Relaxed structures: YSeF

In YSeF, every Se atom was replaced by S or Te. Each began in the structure of YSeF, and the atoms and the lattice relaxed within its symmetry.

YSeF (Pnma), relaxed in LDA (SIESTA):
{"group": "Pnma", "cell": {"a": 11.148, "b": 4.02, "c": 5.525}, "sites": [["F", "4c", 0.058, 0.75, 0.0168], ["Se", "4c", 0.1642, 0.25, 0.5096], ["Y", "4c", 0.1475, 0.25, 0.0099]]}

YSF (Pnma), relaxed in PBEsol (our DFT code):
{"group": "Pnma", "cell": {"a": 11.435, "b": 3.962, "c": 5.296}, "sites": [["F", "4c", 0.051, 0.75, 0.0764], ["S", "4c", 0.1836, 0.25, 0.5345], ["Y", "4c", 0.146, 0.25, 0.0345]]}

YSF (Pnma), relaxed in HSE06 (our DFT code):
{"group": "Pnma", "cell": {"a": 11.546, "b": 4.007, "c": 5.333}, "sites": [["F", "4c", 0.053, 0.75, 0.0596], ["S", "4c", 0.1835, 0.25, 0.5293], ["Y", "4c", 0.146, 0.25, 0.0294]]}

YSF (Pnma), relaxed in HISS (our DFT code):
{"group": "Pnma", "cell": {"a": 11.519, "b": 4.005, "c": 5.327}, "sites": [["F", "4c", 0.053, 0.75, 0.0572], ["S", "4c", 0.1835, 0.25, 0.5293], ["Y", "4c", 0.1459, 0.25, 0.0295]]}

YSF (Pnma), relaxed in LDA (SIESTA):
{"group": "Pnma", "cell": {"a": 11.259, "b": 3.917, "c": 5.266}, "sites": [["F", "4c", 0.0498, 0.75, 0.0845], ["S", "4c", 0.182, 0.25, 0.5387], ["Y", "4c", 0.1462, 0.25, 0.039]]}

YTeF (Cmcm), relaxed in r2SCAN (our DFT code):
{"group": "Cmcm", "cell": {"a": 6.055, "b": 11.771, "c": 4.185}, "sites": [["F", "4c", 0, 0.0569, 0.75], ["Te", "4c", 0, 0.3409, 0.75], ["Y", "4c", 0, 0.1402, 0.25]]}

YTeF (Cmcm), relaxed in HSE06 (our DFT code):
{"group": "Cmcm", "cell": {"a": 6.052, "b": 11.845, "c": 4.173}, "sites": [["F", "4c", 0, 0.0565, 0.75], ["Te", "4c", 0, 0.3382, 0.75], ["Y", "4c", 0, 0.1396, 0.25]]}

YTeF (Cmcm), relaxed in HISS (our DFT code):
{"group": "Cmcm", "cell": {"a": 6.049, "b": 11.812, "c": 4.169}, "sites": [["F", "4c", 0, 0.0563, 0.75], ["Te", "4c", 0, 0.3384, 0.75], ["Y", "4c", 0, 0.1395, 0.25]]}

YTeF (Cmcm), relaxed in LDA (SIESTA):
{"group": "Cmcm", "cell": {"a": 5.949, "b": 11.385, "c": 4.102}, "sites": [["F", "4c", 0, 0.0584, 0.75], ["Te", "4c", 0, 0.3475, 0.75], ["Y", "4c", 0, 0.1431, 0.25]]}

YTeF (Pnma), held on the lattice of YSeF, relaxed in PBEsol (our DFT code):
{"group": "Pnma", "cell": {"a": 11.396, "b": 4.052, "c": 5.559}, "sites": [["F", "4c", 0.0596, 0.75, 0.0001], ["Te", "4c", 0.1502, 0.25, 0.5001], ["Y", "4c", 0.1426, 0.25, 0.0001]]}

YTeF (Pnma), held on the lattice of YSeF, relaxed in r2SCAN (our DFT code):
{"group": "Pnma", "cell": {"a": 11.465, "b": 4.092, "c": 5.605}, "sites": [["F", "4c", 0.0592, 0.75, 0.0001], ["Te", "4c", 0.1515, 0.25, 0.5], ["Y", "4c", 0.1417, 0.25, 0]]}

YTeF (Pnma), held on the lattice of YSeF, relaxed in HSE06 (our DFT code):
{"group": "Pnma", "cell": {"a": 11.578, "b": 4.081, "c": 5.6}, "sites": [["F", "4c", 0.0587, 0.75, 0.0005], ["Te", "4c", 0.1549, 0.25, 0.5005], ["Y", "4c", 0.1404, 0.25, 0.0005]]}

YTeF (Pnma), held on the lattice of YSeF, relaxed in HISS (our DFT code):
{"group": "Pnma", "cell": {"a": 11.552, "b": 4.077, "c": 5.593}, "sites": [["F", "4c", 0.0584, 0.75, 0.0004], ["Te", "4c", 0.1548, 0.25, 0.5004], ["Y", "4c", 0.1402, 0.25, 0.0004]]}

YTeF (started in Pnma), held on the lattice of YSeF, relaxed in LDA (SIESTA):
{"group": "Cmcm", "cell": {"a": 5.525, "b": 11.147, "c": 4.021}, "sites": [["F", "4c", 0, 0.0601, 0.75], ["Te", "4c", 0, 0.3547, 0.75], ["Y", "4c", 0, 0.1449, 0.25]]}
